Relaxed structures: Ga3Al2NP4

The amount of S in Ga3Al2NP4 was varied, by putting it in place of one P atom (site 3 of 4) in cells of 40 and 10 atoms. In each cell the atoms and the lattice relaxed.

Ga3Al2NP4 (R3m), relaxed in r2SCAN (VASP):
{"group": "R3m", "cell": {"a": 3.744, "c": 45.615}, "sites": [["Al", "3a", 0, 0, 0.1928], ["Al", "3a", 0, 0, 0.4032], ["Ga", "3a", 0, 0, 0.5965], ["Ga", "3a", 0, 0, 0.8064], ["Ga", "3a", 0, 0, 0.9996], ["N", "3a", 0, 0, 0.1516], ["P", "3a", 0, 0, 0.3515], ["P", "3a", 0, 0, 0.5451], ["P", "3a", 0, 0, 0.7549], ["P", "3a", 0, 0, 0.9483]]}

Ga3Al2NP4 (R3m), relaxed in PBEsol (VASP):
{"group": "R3m", "cell": {"a": 3.736, "c": 45.62}, "sites": [["Al", "3a", 0, 0, 0.5968], ["Al", "3a", 0, 0, 0.8074], ["Ga", "3a", 0, 0, 0.0004], ["Ga", "3a", 0, 0, 0.1934], ["Ga", "3a", 0, 0, 0.4035], ["N", "3a", 0, 0, 0.8487], ["P", "3a", 0, 0, 0.0517], ["P", "3a", 0, 0, 0.2449], ["P", "3a", 0, 0, 0.4547], ["P", "3a", 0, 0, 0.6485]]}

S substituting for P (site 3 of 4) in Ga3Al2NP4 (R3m), 6.25% S, spin-polarized, relaxed in r2SCAN (VASP):
{"group": "R3m", "cell": {"a": 7.495, "c": 45.68}, "sites": [["Al", "3a", 0, 0, 0.5972], ["Al", "3a", 0, 0, 0.8072], ["Al", "9b", 0.0006, 0.5003, 0.8076], ["Al", "9b", 0.0066, 0.5033, 0.5974], ["Ga", "3a", 0, 0, 0.0002], ["Ga", "3a", 0, 0, 0.1898], ["Ga", "3a", 0, 0, 0.404], ["Ga", "9b", 0.1669, 0.3338, 0.7369], ["Ga", "9b", 0.1671, 0.3342, 0.3342], ["Ga", "9b", 0.1691, 0.3381, 0.5257], ["N", "3a", 0, 0, 0.8484], ["N", "9b", 0.007, 0.5035, 0.8488], ["P", "3a", 0, 0, 0.0514], ["P", "3a", 0, 0, 0.4553], ["P", "3a", 0, 0, 0.6487], ["P", "9b", 0.0004, 0.5002, 0.0519], ["P", "9b", 0.0016, 0.5008, 0.2447], ["P", "9b", 0.1669, 0.3338, 0.788], ["P", "9b", 0.1676, 0.3352, 0.9819], ["S", "3a", 0, 0, 0.2461]]}

S substituting for P (site 3 of 4) in Ga3Al2NP4 (R3m), 6.25% S, spin-polarized, relaxed in PBEsol (VASP):
{"group": "R3m", "cell": {"a": 7.478, "c": 45.666}, "sites": [["Al", "3a", 0, 0, 0.5974], ["Al", "3a", 0, 0, 0.8071], ["Al", "9b", 0.0007, 0.5004, 0.8077], ["Al", "9b", 0.0068, 0.5034, 0.5974], ["Ga", "3a", 0, 0, 0.0002], ["Ga", "3a", 0, 0, 0.1899], ["Ga", "3a", 0, 0, 0.404], ["Ga", "9b", 0.167, 0.334, 0.7368], ["Ga", "9b", 0.1671, 0.3341, 0.3343], ["Ga", "9b", 0.1689, 0.3378, 0.5255], ["N", "3a", 0, 0, 0.8485], ["N", "9b", 0.0066, 0.5033, 0.8491], ["P", "3a", 0, 0, 0.0513], ["P", "3a", 0, 0, 0.4553], ["P", "3a", 0, 0, 0.6489], ["P", "9b", 0.0005, 0.5003, 0.052], ["P", "9b", 0.0021, 0.501, 0.2445], ["P", "9b", 0.167, 0.334, 0.7879], ["P", "9b", 0.1678, 0.3355, 0.982], ["S", "3a", 0, 0, 0.2459]]}

S substituting for P (site 3 of 4) in Ga3Al2NP4 (R3m), 25% S, relaxed in r2SCAN (VASP):
10
Lattice="1.872 3.2424 0 -1.872 3.2424 0 0 -2.1616 15.3412" pbc="T T T"
P 0 2.162 0.808
Al 0 2.162 3.107
S 0 4.323 3.991
Ga 0 4.323 6.73
N 0 0 6.964
Al 0 0 8.868
P 0 2.162 9.761
Ga 0 2.162 12.091
P 0 4.323 12.946
Ga 0 4.323 15.275

S substituting for P (site 3 of 4) in Ga3Al2NP4 (R3m), 25% S, relaxed in PBEsol (VASP):
10
Lattice="1.8679 3.2352 0 -1.8679 3.2352 0 0 -2.1568 15.2876" pbc="T T T"
P 0 2.157 0.81
Al 0 2.157 3.114
S 0 4.314 4.017
Ga 0 4.314 6.693
N 0 0 6.912
Al 0 0 8.819
P 0 2.157 9.721
Ga 0 2.157 12.046
P 0 4.314 12.901
Ga 0 4.314 15.226
